Relaxed structures: Ca2Pd4SnGe3

In Ca2Pd4SnGe3, one Ge atom in 9 (4-fold site) was replaced by Al, Zn or Ga. All runs used one cell of 30 atoms, in which the atoms and the lattice relaxed.

Ca2Pd4SnGe3 (C222), relaxed in r2SCAN:
{"group": "C222", "cell": {"a": 6.067, "b": 6.075, "c": 10.611}, "sites": [["Ca", "4k", 0.25, 0.25, 0.7588], ["Ge", "2d", 0, 0, 0.5], ["Ge", "4k", 0.25, 0.25, 0.1223], ["Pd", "2a", 0, 0, 0], ["Pd", "2b", 0, 0.5, 0], ["Pd", "4k", 0.25, 0.25, 0.3534], ["Sn", "2c", 0, 0.5, 0.5]]}

Ca2Pd4SnGe3 (C222), relaxed in PBEsol:
{"group": "C222", "cell": {"a": 6.014, "b": 6.016, "c": 10.6}, "sites": [["Ca", "4k", 0.25, 0.25, 0.7591], ["Ge", "2d", 0, 0, 0.5], ["Ge", "4k", 0.25, 0.25, 0.1234], ["Pd", "2a", 0, 0, 0], ["Pd", "2b", 0, 0.5, 0], ["Pd", "4k", 0.25, 0.25, 0.3529], ["Sn", "2c", 0, 0.5, 0.5]]}

Al substituting for Ge (4-fold site) in Ca2Pd4SnGe3 (C222), 1 in 9, relaxed in r2SCAN:
{"group": "C222", "cell": {"a": 6.055, "b": 18.15, "c": 10.652}, "sites": [["Al", "2d", 0, 0, 0.5], ["Ca", "4k", 0.25, 0.25, 0.757], ["Ca", "8l", 0.2485, 0.4163, 0.2398], ["Ge", "4h", 0, 0.3331, 0.5], ["Ge", "4k", 0.25, 0.25, 0.1253], ["Ge", "8l", 0.2495, 0.0836, 0.8776], ["Pd", "2a", 0, 0, 0], ["Pd", "2b", 0, 0.5, 0], ["Pd", "4g", 0, 0.1672, 0], ["Pd", "4g", 0, 0.3325, 0], ["Pd", "4k", 0.25, 0.25, 0.3561], ["Pd", "8l", 0.2477, 0.0818, 0.6474], ["Sn", "2c", 0, 0.5, 0.5], ["Sn", "4h", 0, 0.1643, 0.5]]}

Al substituting for Ge (4-fold site) in Ca2Pd4SnGe3 (C222), 1 in 9, relaxed in PBEsol:
{"group": "C222", "cell": {"a": 5.997, "b": 17.989, "c": 10.637}, "sites": [["Al", "2d", 0, 0, 0.5], ["Ca", "4k", 0.25, 0.25, 0.7575], ["Ca", "8l", 0.2488, 0.4163, 0.2396], ["Ge", "4h", 0, 0.3331, 0.5], ["Ge", "4k", 0.25, 0.25, 0.1265], ["Ge", "8l", 0.2495, 0.0836, 0.8766], ["Pd", "2a", 0, 0, 0], ["Pd", "2b", 0, 0.5, 0], ["Pd", "4g", 0, 0.1674, 0], ["Pd", "4g", 0, 0.3325, 0], ["Pd", "4k", 0.25, 0.25, 0.3555], ["Pd", "8l", 0.2485, 0.082, 0.6479], ["Sn", "2c", 0, 0.5, 0.5], ["Sn", "4h", 0, 0.1644, 0.5]]}

Zn substituting for Ge (4-fold site) in Ca2Pd4SnGe3 (C222), 1 in 9, relaxed in r2SCAN:
{"group": "C222", "cell": {"a": 6.033, "b": 18.114, "c": 10.692}, "sites": [["Ca", "4k", 0.25, 0.25, 0.7575], ["Ca", "8l", 0.2485, 0.083, 0.2413], ["Ge", "4h", 0, 0.3314, 0.5], ["Ge", "4k", 0.25, 0.25, 0.1255], ["Ge", "8l", 0.2488, 0.0833, 0.877], ["Pd", "2a", 0, 0, 0], ["Pd", "2b", 0, 0.5, 0], ["Pd", "4g", 0, 0.1678, 0], ["Pd", "4g", 0, 0.3333, 0], ["Pd", "4k", 0.25, 0.25, 0.3557], ["Pd", "8l", 0.2415, 0.4152, 0.6492], ["Sn", "2c", 0, 0.5, 0.5], ["Sn", "4h", 0, 0.1627, 0.5], ["Zn", "2d", 0, 0, 0.5]]}

Zn substituting for Ge (4-fold site) in Ca2Pd4SnGe3 (C222), 1 in 9, relaxed in PBEsol:
{"group": "C222", "cell": {"a": 5.967, "b": 17.939, "c": 10.692}, "sites": [["Ca", "4k", 0.25, 0.25, 0.7578], ["Ca", "8l", 0.2476, 0.0828, 0.2412], ["Ge", "4h", 0, 0.3315, 0.5], ["Ge", "4k", 0.25, 0.25, 0.127], ["Ge", "8l", 0.249, 0.0835, 0.8759], ["Pd", "2a", 0, 0, 0], ["Pd", "2b", 0, 0.5, 0], ["Pd", "4g", 0, 0.1678, 0], ["Pd", "4g", 0, 0.3332, 0], ["Pd", "4k", 0.25, 0.25, 0.3553], ["Pd", "8l", 0.2408, 0.4152, 0.6497], ["Sn", "2c", 0, 0.5, 0.5], ["Sn", "4h", 0, 0.1625, 0.5], ["Zn", "2d", 0, 0, 0.5]]}

Ga substituting for Ge (4-fold site) in Ca2Pd4SnGe3 (C222), 1 in 9, relaxed in r2SCAN:
{"group": "C222", "cell": {"a": 6.059, "b": 18.141, "c": 10.656}, "sites": [["Ca", "4k", 0.25, 0.25, 0.7577], ["Ca", "8l", 0.2499, 0.4166, 0.2409], ["Ga", "2d", 0, 0, 0.5], ["Ge", "4h", 0, 0.3329, 0.5], ["Ge", "4k", 0.25, 0.25, 0.1245], ["Ge", "8l", 0.2496, 0.0835, 0.8776], ["Pd", "2a", 0, 0, 0], ["Pd", "2b", 0, 0.5, 0], ["Pd", "4g", 0, 0.1672, 0], ["Pd", "4g", 0, 0.3328, 0], ["Pd", "4k", 0.25, 0.25, 0.355], ["Pd", "8l", 0.2485, 0.4168, 0.6479], ["Sn", "2c", 0, 0.5, 0.5], ["Sn", "4h", 0, 0.1648, 0.5]]}

Ga substituting for Ge (4-fold site) in Ca2Pd4SnGe3 (C222), 1 in 9, relaxed in PBEsol:
{"group": "C222", "cell": {"a": 5.997, "b": 17.97, "c": 10.647}, "sites": [["Ca", "4k", 0.25, 0.25, 0.7581], ["Ca", "8l", 0.2497, 0.0833, 0.2406], ["Ga", "2d", 0, 0, 0.5], ["Ge", "4h", 0, 0.3329, 0.5], ["Ge", "4k", 0.25, 0.25, 0.1258], ["Ge", "8l", 0.2497, 0.0835, 0.8764], ["Pd", "2a", 0, 0, 0], ["Pd", "2b", 0, 0.5, 0], ["Pd", "4g", 0, 0.1672, 0], ["Pd", "4g", 0, 0.3328, 0], ["Pd", "4k", 0.25, 0.25, 0.3546], ["Pd", "8l", 0.2479, 0.4167, 0.6483], ["Sn", "2c", 0, 0.5, 0.5], ["Sn", "4h", 0, 0.1648, 0.5]]}
